Relaxed structures: Ga2Sn2Bi

One point defect at a time was put into Ga2Sn2Bi: Ga vacancy; Bi vacancy; Ga interstitial. The perfect cell has 25 atoms. Its lattice was held, and the atoms relaxed.

Ga2Sn2Bi (I4/mmm), relaxed in r2SCAN (VASP):
{"group": "I4/mmm", "cell": {"a": 3.921, "c": 16.326}, "sites": [["Bi", "2a", 0, 0, 0], ["Ga", "4d", 0, 0.5, 0.25], ["Sn", "4e", 0, 0, 0.386]]}

Ga2Sn2Bi (I4/mmm), relaxed in PBEsol (VASP):
{"group": "I4/mmm", "cell": {"a": 3.849, "c": 16.552}, "sites": [["Bi", "2a", 0, 0, 0], ["Ga", "4d", 0, 0.5, 0.25], ["Sn", "4e", 0, 0, 0.388]]}

A neutral Ga vacancy in Ga2Sn2Bi (I4/mmm), 25-atom cell, relaxed in r2SCAN (VASP):
{"group": "I-4", "cell": {"a": 8.769, "c": 16.326}, "sites": [["Bi", "2a", 0, 0, 0], ["Bi", "8g", 0.1919, 0.2525, 0.4892], ["Ga", "2c", 0, 0.5, 0.25], ["Ga", "8g", 0.0984, 0.814, 0.7603], ["Ga", "8g", 0.1129, 0.7971, 0.2636], ["Sn", "4e", 0, 0, 0.3816], ["Sn", "8g", 0.0504, 0.289, 0.1176], ["Sn", "8g", 0.09, 0.3543, 0.8584]]}

A neutral Ga vacancy in Ga2Sn2Bi (I4/mmm), 25-atom cell, relaxed in PBEsol (VASP):
{"group": "I-4", "cell": {"a": 8.607, "c": 16.552}, "sites": [["Bi", "2a", 0, 0, 0], ["Bi", "8g", 0.1285, 0.2976, 0.4876], ["Ga", "2c", 0, 0.5, 0.25], ["Ga", "8g", 0.0959, 0.7987, 0.7537], ["Ga", "8g", 0.1013, 0.8003, 0.2486], ["Sn", "4e", 0, 0, 0.3857], ["Sn", "8g", 0.093, 0.3419, 0.8783], ["Sn", "8g", 0.1057, 0.2958, 0.1118]]}

A neutral Bi vacancy in Ga2Sn2Bi (I4/mmm), 25-atom cell, relaxed in r2SCAN (VASP):
{"group": "I4/m", "cell": {"a": 8.769, "c": 16.326}, "sites": [["Bi", "8h", 0.1368, 0.3244, 0.5], ["Ga", "4d", 0, 0.5, 0.25], ["Ga", "16i", 0.0985, 0.8036, 0.2442], ["Sn", "4e", 0, 0, 0.3808], ["Sn", "16i", 0.1125, 0.3158, 0.1172]]}

A neutral Bi vacancy in Ga2Sn2Bi (I4/mmm), 25-atom cell, relaxed in PBEsol (VASP):
{"group": "I4/m", "cell": {"a": 8.607, "c": 16.552}, "sites": [["Bi", "8h", 0.1236, 0.305, 0.5], ["Ga", "4d", 0, 0.5, 0.25], ["Ga", "16i", 0.1006, 0.8023, 0.2469], ["Sn", "4e", 0, 0, 0.3869], ["Sn", "16i", 0.102, 0.3151, 0.1134]]}

A neutral Ga interstitial in Ga2Sn2Bi (I4/mmm), 25-atom cell, relaxed in r2SCAN (VASP):
{"group": "I4", "cell": {"a": 8.769, "c": 16.326}, "sites": [["Bi", "2a", 0, 0, 0.168], ["Bi", "8c", 0.1132, 0.2971, 0.7004], ["Ga", "2a", 0, 0, 0.3396], ["Ga", "4b", 0, 0.5, 0.4471], ["Ga", "8c", 0.104, 0.7959, 0.4554], ["Ga", "8c", 0.1046, 0.8012, 0.9542], ["Sn", "2a", 0, 0, 0.5893], ["Sn", "2a", 0, 0, 0.8248], ["Sn", "8c", 0.0851, 0.3154, 0.0869], ["Sn", "8c", 0.1134, 0.3235, 0.3122]]}

A neutral Ga interstitial in Ga2Sn2Bi (I4/mmm), 25-atom cell, relaxed in PBEsol (VASP):
{"group": "I4", "cell": {"a": 8.607, "c": 16.552}, "sites": [["Bi", "2a", 0, 0, 0.7692], ["Bi", "8c", 0.1162, 0.2956, 0.3005], ["Ga", "2a", 0, 0, 0.9396], ["Ga", "4b", 0, 0.5, 0.0484], ["Ga", "8c", 0.1015, 0.8018, 0.5543], ["Ga", "8c", 0.1062, 0.796, 0.0545], ["Sn", "2a", 0, 0, 0.188], ["Sn", "2a", 0, 0, 0.4195], ["Sn", "8c", 0.0911, 0.319, 0.6895], ["Sn", "8c", 0.1093, 0.3248, 0.911]]}
